Relaxed structures: La3MnGa3Ge2

Films of La3MnGa3Ge2 with (10-10) faces were cut to different thicknesses. Each has the bulk's composition, and bare surfaces. Indices refer to the conventional cell of the ordered crystal (P-62m). The in-plane lattice was held at the bulk's, and all atoms relaxed.

The (10-10) surface of La3MnGa3Ge2 (P-62m), 6.2 Å film, spin-polarized, not the ground state, relaxed in PBEsol:
9
Lattice="7.1891 0 0 0 4.3299 0 0 0 18.0597" pbc="T T F"
La 2.202 0 6.555
Ge 0.135 2.165 6.954
Ga 4.369 2.165 7.707
Mn 3.507 0 9.03
La 6.466 0 9.03
Ga 1.777 2.165 9.03
Ga 4.369 2.165 10.353
Ge 0.135 2.165 11.106
La 2.202 0 11.505

The (10-10) surface of La3MnGa3Ge2 (P-62m), 12.4 Å film, spin-polarized, not the ground state, relaxed in PBEsol:
18
Lattice="7.1891 0 0 0 4.3299 0 0 0 24.2847" pbc="T T F"
La 2.255 0 6.608
Ge 0.199 2.165 6.965
Ga 4.328 2.165 7.837
La 6.467 0 8.921
Ga 1.856 2.165 9.044
Mn 3.556 0 9.231
Ga 4.404 2.165 10.533
Ge 7.182 2.165 11.059
La 2.103 0 11.6
La 5.697 0 12.685
Ge 3.588 2.165 13.226
Ga 0.81 2.165 13.752
Mn 7.151 0 15.053
Ga 5.45 2.165 15.24
La 2.873 0 15.363
Ga 0.734 2.165 16.448
Ge 3.793 2.165 17.32
La 5.85 0 17.677

The (10-10) surface of La3MnGa3Ge2 (P-62m), 18.7 Å film, spin-polarized, not the ground state, relaxed in PBEsol:
27
Lattice="7.1891 0 0 0 4.3299 0 0 0 30.5097" pbc="T T F"
La 2.27 0 6.616
Ge 0.21 2.165 6.967
Ga 4.347 2.165 7.835
La 6.476 0 8.922
Ga 1.863 2.165 9.052
Mn 3.572 0 9.231
Ga 4.418 2.165 10.526
Ge 7.174 2.165 11.079
La 2.103 0 11.582
La 5.715 0 12.706
Ge 3.59 2.165 13.203
Ga 0.787 2.165 13.838
La 2.899 0 15.255
Mn 7.162 0 15.255
Ga 5.542 2.165 15.255
Ga 0.787 2.165 16.671
Ge 3.59 2.165 17.306
La 5.715 0 17.803
La 2.103 0 18.927
Ge 7.174 2.165 19.431
Ga 4.418 2.165 19.984
Mn 3.572 0 21.278
Ga 1.863 2.165 21.457
La 6.476 0 21.588
Ga 4.347 2.165 22.675
Ge 0.21 2.165 23.543
La 2.27 0 23.894
